Relaxed structures: In5GaP2As4

One point defect at a time was put into In5GaP2As4: As-on-P antisite (next to 4 In); In-on-P antisite (next to 4 In); Ga-on-In antisite (site 2 of 5). The perfect cell has 36 atoms. Its lattice was held, and the atoms relaxed.

In5GaP2As4 (P3m1), relaxed in r2SCAN+rVV10:
{"group": "P3m1", "cell": {"a": 4.202, "c": 20.644}, "sites": [["As", "1a", 0, 0, 0.0064], ["As", "1b", "1/3", "2/3", 0.3259], ["As", "1b", "1/3", "2/3", 0.834], ["As", "1c", "2/3", "1/3", 0.6616], ["Ga", "1b", "1/3", "2/3", 0.2077], ["In", "1a", 0, 0, 0.371], ["In", "1a", 0, 0, 0.8795], ["In", "1b", "1/3", "2/3", 0.7071], ["In", "1c", "2/3", "1/3", 0.0521], ["In", "1c", "2/3", "1/3", 0.5345], ["P", "1a", 0, 0, 0.4943], ["P", "1c", "2/3", "1/3", 0.1759]]}

A neutral As-on-P antisite (next to 4 In) in In5GaP2As4 (P3m1), 36-atom cell, relaxed in r2SCAN:
{"group": "P31m", "cell": {"a": 7.309, "c": 20.721}, "sites": [["As", "1a", 0, 0, 0.0065], ["As", "1a", 0, 0, 0.4944], ["As", "2b", "1/3", "2/3", 0.0064], ["As", "3c", 0, 0.3341, 0.6626], ["As", "3c", 0, 0.6653, 0.3251], ["As", "3c", 0, 0.667, 0.8346], ["Ga", "3c", 0, 0.6657, 0.2071], ["In", "1a", 0, 0, 0.368], ["In", "1a", 0, 0, 0.8798], ["In", "2b", "1/3", "2/3", 0.3707], ["In", "2b", "1/3", "2/3", 0.8796], ["In", "3c", 0, 0.3333, 0.0517], ["In", "3c", 0, 0.3407, 0.5357], ["In", "3c", 0, 0.6669, 0.7077], ["P", "2b", "1/3", "2/3", 0.4941], ["P", "3c", 0, 0.3329, 0.1754]]}

A neutral As-on-P antisite (next to 4 In) in In5GaP2As4 (P3m1), 36-atom cell, relaxed in PBEsol:
{"group": "P31m", "cell": {"a": 7.283, "c": 20.666}, "sites": [["As", "1a", 0, 0, 0.0067], ["As", "1a", 0, 0, 0.4942], ["As", "2b", "1/3", "2/3", 0.0066], ["As", "3c", 0, 0.334, 0.6623], ["As", "3c", 0, 0.6651, 0.3248], ["As", "3c", 0, 0.667, 0.8345], ["Ga", "3c", 0, 0.6657, 0.2064], ["In", "1a", 0, 0, 0.3678], ["In", "1a", 0, 0, 0.8803], ["In", "2b", "1/3", "2/3", 0.3707], ["In", "2b", "1/3", "2/3", 0.8801], ["In", "3c", 0, 0.3333, 0.0526], ["In", "3c", 0, 0.3409, 0.5353], ["In", "3c", 0, 0.6669, 0.7077], ["P", "2b", "1/3", "2/3", 0.494], ["P", "3c", 0, 0.3328, 0.1757]]}

A neutral As-on-P antisite (next to 4 In) in In5GaP2As4 (P3m1), 36-atom cell, relaxed in r2SCAN+rVV10:
{"group": "P31m", "cell": {"a": 7.278, "c": 20.644}, "sites": [["As", "1a", 0, 0, 0.0065], ["As", "1a", 0, 0, 0.4944], ["As", "2b", "1/3", "2/3", 0.0064], ["As", "3c", 0, 0.334, 0.6626], ["As", "3c", 0, 0.6653, 0.325], ["As", "3c", 0, 0.667, 0.8345], ["Ga", "3c", 0, 0.6657, 0.207], ["In", "1a", 0, 0, 0.368], ["In", "1a", 0, 0, 0.8799], ["In", "2b", "1/3", "2/3", 0.3707], ["In", "2b", "1/3", "2/3", 0.8797], ["In", "3c", 0, 0.3333, 0.0518], ["In", "3c", 0, 0.3407, 0.5357], ["In", "3c", 0, 0.6669, 0.7078], ["P", "2b", "1/3", "2/3", 0.494], ["P", "3c", 0, 0.3329, 0.1755]]}

A neutral In-on-P antisite (next to 4 In) in In5GaP2As4 (P3m1), 36-atom cell, spin-polarized, relaxed in r2SCAN:
{"group": "P31m", "cell": {"a": 7.309, "c": 20.721}, "sites": [["As", "1a", 0, 0, 0.007], ["As", "2b", "1/3", "2/3", 0.0067], ["As", "3c", 0, 0.337, 0.6652], ["As", "3c", 0, 0.6623, 0.3223], ["As", "3c", 0, 0.6677, 0.8363], ["Ga", "3c", 0, 0.664, 0.2043], ["In", "1a", 0, 0, 0.3606], ["In", "1a", 0, 0, 0.4927], ["In", "1a", 0, 0, 0.8813], ["In", "2b", "1/3", "2/3", 0.3695], ["In", "2b", "1/3", "2/3", 0.8804], ["In", "3c", 0, 0.3332, 0.0514], ["In", "3c", 0, 0.3543, 0.5388], ["In", "3c", 0, 0.6695, 0.71], ["P", "2b", "1/3", "2/3", 0.4935], ["P", "3c", 0, 0.3311, 0.1744]]}

A neutral In-on-P antisite (next to 4 In) in In5GaP2As4 (P3m1), 36-atom cell, spin-polarized, relaxed in PBEsol (doubtful):
{"group": "P31m", "cell": {"a": 7.283, "c": 20.666}, "sites": [["As", "1a", 0, 0, 0.007], ["As", "2b", "1/3", "2/3", 0.0069], ["As", "3c", 0, 0.3367, 0.6645], ["As", "3c", 0, 0.662, 0.3228], ["As", "3c", 0, 0.6675, 0.836], ["Ga", "3c", 0, 0.6645, 0.2043], ["In", "1a", 0, 0, 0.3607], ["In", "1a", 0, 0, 0.4928], ["In", "1a", 0, 0, 0.8811], ["In", "2b", "1/3", "2/3", 0.3707], ["In", "2b", "1/3", "2/3", 0.8803], ["In", "3c", 0, 0.3332, 0.0519], ["In", "3c", 0, 0.3521, 0.5377], ["In", "3c", 0, 0.6696, 0.7094], ["P", "2b", "1/3", "2/3", 0.4942], ["P", "3c", 0, 0.3311, 0.1749]]}

A neutral In-on-P antisite (next to 4 In) in In5GaP2As4 (P3m1), 36-atom cell, spin-polarized, relaxed in r2SCAN+rVV10:
{"group": "P31m", "cell": {"a": 7.278, "c": 20.644}, "sites": [["As", "1a", 0, 0, 0.007], ["As", "2b", "1/3", "2/3", 0.0067], ["As", "3c", 0, 0.337, 0.6651], ["As", "3c", 0, 0.6623, 0.3222], ["As", "3c", 0, 0.6677, 0.8362], ["Ga", "3c", 0, 0.664, 0.2042], ["In", "1a", 0, 0, 0.3607], ["In", "1a", 0, 0, 0.4927], ["In", "1a", 0, 0, 0.8814], ["In", "2b", "1/3", "2/3", 0.3695], ["In", "2b", "1/3", "2/3", 0.8804], ["In", "3c", 0, 0.3332, 0.0515], ["In", "3c", 0, 0.3542, 0.5388], ["In", "3c", 0, 0.6696, 0.71], ["P", "2b", "1/3", "2/3", 0.4934], ["P", "3c", 0, 0.331, 0.1746]]}

A neutral Ga-on-In antisite (site 2 of 5) in In5GaP2As4 (P3m1), 36-atom cell, relaxed in r2SCAN:
{"group": "P31m", "cell": {"a": 7.309, "c": 20.721}, "sites": [["As", "1a", 0, 0, 0.0074], ["As", "2b", "1/3", "2/3", 0.0068], ["As", "3c", 0, 0.332, 0.6599], ["As", "3c", 0, 0.6666, 0.8335], ["As", "3c", 0, 0.6827, 0.3291], ["Ga", "1a", 0, 0, 0.3706], ["Ga", "3c", 0, 0.6702, 0.2102], ["In", "1a", 0, 0, 0.8796], ["In", "2b", "1/3", "2/3", 0.3708], ["In", "2b", "1/3", "2/3", 0.8794], ["In", "3c", 0, 0.3301, 0.5321], ["In", "3c", 0, 0.3341, 0.0532], ["In", "3c", 0, 0.666, 0.7059], ["P", "1a", 0, 0, 0.4864], ["P", "2b", "1/3", "2/3", 0.494], ["P", "3c", 0, 0.3352, 0.1775]]}

A neutral Ga-on-In antisite (site 2 of 5) in In5GaP2As4 (P3m1), 36-atom cell, relaxed in PBEsol:
{"group": "P31m", "cell": {"a": 7.283, "c": 20.666}, "sites": [["As", "1a", 0, 0, 0.0076], ["As", "2b", "1/3", "2/3", 0.007], ["As", "3c", 0, 0.332, 0.6595], ["As", "3c", 0, 0.6666, 0.8334], ["As", "3c", 0, 0.6825, 0.3288], ["Ga", "1a", 0, 0, 0.3706], ["Ga", "3c", 0, 0.6699, 0.2096], ["In", "1a", 0, 0, 0.8802], ["In", "2b", "1/3", "2/3", 0.3707], ["In", "2b", "1/3", "2/3", 0.8799], ["In", "3c", 0, 0.3302, 0.5316], ["In", "3c", 0, 0.3342, 0.0541], ["In", "3c", 0, 0.6659, 0.7058], ["P", "1a", 0, 0, 0.4865], ["P", "2b", "1/3", "2/3", 0.4938], ["P", "3c", 0, 0.3352, 0.1778]]}

A neutral Ga-on-In antisite (site 2 of 5) in In5GaP2As4 (P3m1), 36-atom cell, relaxed in r2SCAN+rVV10:
{"group": "P31m", "cell": {"a": 7.278, "c": 20.644}, "sites": [["As", "1a", 0, 0, 0.0074], ["As", "2b", "1/3", "2/3", 0.0068], ["As", "3c", 0, 0.3319, 0.6598], ["As", "3c", 0, 0.6666, 0.8334], ["As", "3c", 0, 0.6827, 0.329], ["Ga", "1a", 0, 0, 0.3706], ["Ga", "3c", 0, 0.6701, 0.2101], ["In", "1a", 0, 0, 0.8797], ["In", "2b", "1/3", "2/3", 0.3708], ["In", "2b", "1/3", "2/3", 0.8795], ["In", "3c", 0, 0.33, 0.5321], ["In", "3c", 0, 0.3342, 0.0533], ["In", "3c", 0, 0.6659, 0.7059], ["P", "1a", 0, 0, 0.4863], ["P", "2b", "1/3", "2/3", 0.494], ["P", "3c", 0, 0.3352, 0.1776]]}
